Computed properties of Nb2AgC (R-3m)

This crystal was modelled from Nb2AuC (R-3m) by replacing Au by Ag.

Method
We optimised the atoms and lattice with plane-wave r2SCAN in our DFT code, keeping the symmetry. We then ran RPA@r2SCAN (VASP) on the result. For comparison we relaxed it with the hybrid HSE06 (our DFT code) and PBEsol (our DFT code).

Computing times, on virtual CPUs of a shared AMD EPYC server
Method | k-points | One run
r2SCAN (our DFT code) | 12×12×12 | 49 s on 1 CPU
r2SCAN (VASP) | 12×12×12 | not given
PBEsol (our DFT code) | 12×12×12 | 33 s on 1 CPU
LAK (VASP) | 12×12×12 | not given
HSE06 (our DFT code) | 10×10×10 | 30 s on 6 CPUs
RPA@r2SCAN (VASP) | n/a | not given
PBEsol+DMFT (w2dynamics) | 14×14×14 | not given
One run is the wall time to compute the 4-atom cell from scratch, at fixed geometry with those k-points, plus any analysis of its bands, orbitals and charges, which differs between methods. The RPA's time for a cell covers about twenty starts of its program, on the primitive cell and several k-meshes, which count as one run. DMFT's k-points and times are for primitive cells, which can have fewer atoms, and one run covers its bands and all the iterations of its loop.

The formation energy's elemental references include diamond-cubic C. The RPA's numerical error is about 5 meV per atom in a crystal with a clear gap and 15 in one without, or at times three times that, so it doesn't resolve smaller differences. HSE06 tends to make a metal's bands too wide and its moments too large, so a GGA is often nearer to measurement. The density of states is a broadened average over interpolated bands, and can be 20% or more from the value at the Fermi level itself.

Properties
Property | r2SCAN | HSE06 | PBEsol | RPA@r2SCAN
Formation energy (eV/atom) | −0.303 | −0.331 | −0.297 | −0.267
Volume per atom (Å³) | 15.20 | 15.14 | 14.81 | n/a
Bulk modulus (GPa) | n/a | 160 | 176 | n/a
Density of states at E_F (states/eV per atom) | 0.48 | 0.38 | 0.49 | n/a
Shear modulus (GPa) | n/a | n/a | 89 | n/a
Debye temperature from elasticity (K) | n/a | n/a | 435 | n/a
Highest phonon at Γ (cm⁻¹) | 642 | 670 | 668 | n/a

It has no band gap in r2SCAN, and the states at the Fermi level are mainly Nb d. It has none in HSE06 either. GAM in the program VASP disagrees on the formation energy, giving 0.036 eV/atom. The machine-learned potential SevenNet-0 disagrees on the shear modulus, giving 43 GPa. Dynamical mean-field theory (PBEsol+DMFT in w2dynamics; U = 3 eV and J = 0.48 eV on Nb d) describes the paramagnet at 600 K. Such results depend on U and J. The paramagnet is a Fermi liquid. It has a mass enhancement of 1.1 and no large unscreened d moment.

Stability
At 0 K, r2SCAN finds no imaginary vibration at the zone centre.

Structure
The crystal is trigonal (R-3m). Its primitive cell in POSCAR format:
Nb2AgC
1.0
0 1.5677 -2.7153
0 -3.1353 0
-7.1432 0 1.8102
C Nb Ag
1 2 1
Direct
0 0.5 0.5
0.4447 0.2224 0.6671
0.5553 0.7776 0.3329
0 0 0